Au4Ag3CdIn (P-1)

Au4Ag3CdIn was built from Au4Ag3In2 (C2/m) by replacing 50% of the In by Cd in an ordered pattern, then rearranging the Cd and In atoms into a pattern of space group P-1.

The DFT code relaxed the cell in PBEsol, with the DFT code's soft PAW datasets, plane waves to 420 eV, Gaussian smearing of 0.1 eV. That geometry also served for the hybrid HSE06. A copy was also relaxed with the machine-learned potential PET-OMat-S.

Computing times, on virtual CPUs of a shared AMD EPYC server
Method | k-points | One run
PBEsol | 9×6×6 | 3.7 min on 4 CPUs
r2SCAN | 9×6×6 | 72 s on 8 CPUs
HSE06 | 9×6×6 | 3.4 min on 16 CPUs
HSEsol | 9×6×6 | 4.2 min on 16 CPUs
PET-OMat-S | n/a | under 1 s on 1 CPU
One run is the wall time to compute the 18-atom cell from scratch, at fixed geometry with those k-points, plus any analysis of its bands, orbitals and charges, which differs between methods.

HSE06 tends to make a metal's bands too wide and its moments too large, so a GGA is often nearer to measurement. The density of states is a broadened average over interpolated bands, and can be 20% or more from the value at the Fermi level itself. The k-mesh alone can make changes of about 3% in the density of states, so its trend here is hardly resolved.

The crystal is triclinic (P-1). Its primitive cell in POSCAR format:
Au4Ag3CdIn
1.0
-4.5806 2.067 0.0215
4.5891 6.2188 -0.0088
-1.9394 -2.0862 -8.2938
Ag Cd In Au
6 2 2 8
Direct
0.0011 0.0006 0.0029
0.5011 0.5006 0.0029
0.721 0.9453 0.5552
0.2213 0.4445 0.5567
0.2812 0.0559 0.4507
0.7809 0.5567 0.4492
0.892 0.7788 0.2274
0.1102 0.2224 0.7785
0.3917 0.2776 0.2265
0.6105 0.7236 0.7793
0.1658 0.8342 0.668
0.6677 0.3351 0.6705
0.8364 0.167 0.3379
0.3345 0.6661 0.3354
0.5549 0.1122 0.8912
0.0576 0.6122 0.8936
0.4473 0.889 0.1146
0.9446 0.389 0.1122

Formation energy (eV/atom): PBEsol gives −0.131, PET-OMat-S gives −0.131
Volume per atom (Å³): PBEsol gives 17.51, PET-OMat-S gives 18.60
Bulk modulus (GPa): PET-OMat-S gives 102
Density of states within 0.4 eV of E_F (states/eV per atom): PBEsol gives 0.28, HSE06 gives 0.24

It has no band gap in PBEsol. It has none in HSE06 or HSEsol either.

At 0 K, PET-OMat-S finds no imaginary vibration in a supercell of 36 atoms.